Relaxed structures: Li2S

A uniaxial stress strained Li2S along [111]. Positive strain is tensile. The atoms and the rest of the lattice relaxed, so that the only stress is the imposed one.

Li2S (Fm-3m), -1% uniaxial strain along [111], relaxed in PBEsol (VASP) (doubtful):
{"group": "R-3m", "cell": {"a": 4.006, "c": 9.696}, "sites": [["Li", "6c", 0, 0, 0.2506], ["S", "3a", 0, 0, 0]]}

Li2S (Fm-3m), -1% uniaxial strain along [111], relaxed in PBE (ABINIT):
{"group": "R-3m", "cell": {"a": 4.042, "c": 9.785}, "sites": [["Li", "6c", 0, 0, 0.2505], ["S", "3a", 0, 0, 0]]}

Li2S (Fm-3m), -2% uniaxial strain along [111], relaxed in PBEsol (VASP) (doubtful):
{"group": "R-3m", "cell": {"a": 4.014, "c": 9.598}, "sites": [["Li", "6c", 0, 0, 0.2512], ["S", "3a", 0, 0, 0]]}

Li2S (Fm-3m), -2% uniaxial strain along [111], relaxed in PBE (ABINIT):
{"group": "R-3m", "cell": {"a": 4.05, "c": 9.686}, "sites": [["Li", "6c", 0, 0, 0.2511], ["S", "3a", 0, 0, 0]]}

Li2S (Fm-3m), -3% uniaxial strain along [111], relaxed in PBEsol (VASP) (doubtful):
{"group": "R-3m", "cell": {"a": 4.022, "c": 9.5}, "sites": [["Li", "6c", 0, 0, 0.252], ["S", "3a", 0, 0, 0]]}

Li2S (Fm-3m), -3% uniaxial strain along [111], relaxed in PBE (ABINIT):
{"group": "R-3m", "cell": {"a": 4.058, "c": 9.587}, "sites": [["Li", "6c", 0, 0, 0.2518], ["S", "3a", 0, 0, 0]]}

Li2S (Fm-3m), -3% uniaxial strain along [111], other dimensions held, relaxed in PBEsol (VASP):
{"group": "R-3m", "cell": {"a": 3.998, "c": 9.5}, "sites": [["Li", "6c", 0, 0, 0.2517], ["S", "3a", 0, 0, 0]]}

Li2S (Fm-3m), -3% uniaxial strain along [111], other dimensions held, relaxed in PBE (ABINIT):
{"group": "R-3m", "cell": {"a": 4.035, "c": 9.587}, "sites": [["Li", "6c", 0, 0, 0.2515], ["S", "3a", 0, 0, 0]]}
